Ti3VPt2Si3 (P3m1)

Ti3VPt2Si3 was modelled from Ti3CoNi2Si3 (P3m1; itself made from NiSi2 by substitution) by replacing Ni by Pt, then replacing Co by V.

VASP relaxed the cell in r2SCAN, with PBE PAW potentials (Si, Ti_sv, V_sv, Pt), a 500 eV cutoff, Gaussian smearing of 0.1 eV. A copy was also relaxed with PBEsol (VASP) and the machine-learned potential MACE-MPA-0.

Computing times, on virtual CPUs of a shared AMD EPYC server
Method | k-points | One run
r2SCAN (VASP) | 10×10×3 | not given
r2SCAN (GPAW) | 10×10×3 | 15 min on 8 CPUs
PBEsol (VASP) | 10×10×3 | not given
rMS-RPBEl (VASP) | 10×10×3 | not given
MACE-MPA-0 | n/a | under 1 s on 1 CPU
One run is the wall time to compute the 9-atom cell from scratch, at fixed geometry with those k-points, plus any analysis of its bands, orbitals and charges, which differs between methods.

The density of states is a broadened average over interpolated bands, and can be 20% or more from the value at the Fermi level itself. A review of the runs doubts the density of states, as the average over energy may be far from the value at the Fermi level itself, and can even change the other way.

Property | Method and value
Formation energy (eV/atom) | r2SCAN gives −0.230, PBEsol gives −0.248, MACE-MPA-0 gives −0.231
Volume per atom (Å³) | r2SCAN gives 16.96, PBEsol gives 16.61, MACE-MPA-0 gives 17.20
Bulk modulus (GPa) | MACE-MPA-0 gives 119
Density of states at E_F (states/eV per atom) | r2SCAN gives 0.64, PBEsol gives 0.71

It has no band gap in r2SCAN, and the states at the Fermi level are mainly Ti d and V d.

At 0 K, MACE-MPA-0 finds no imaginary vibration in a supercell of 36 atoms.

The crystal is trigonal (P3m1). Its primitive cell in extended XYZ format, in Å:
9
Lattice="-1.9999 -3.4639 0 3.9998 0 0 0 0 11.0159" pbc="T T T"
Si 0 -2.309 9.974
Si 0 0 8.365
Si 2 -1.155 1.043
Ti 2 -1.155 6.508
Ti 0 -2.309 4.553
Ti 0 0 2.547
V 2 -1.155 3.663
Pt 0 0 10.888
Pt 0 -2.309 7.537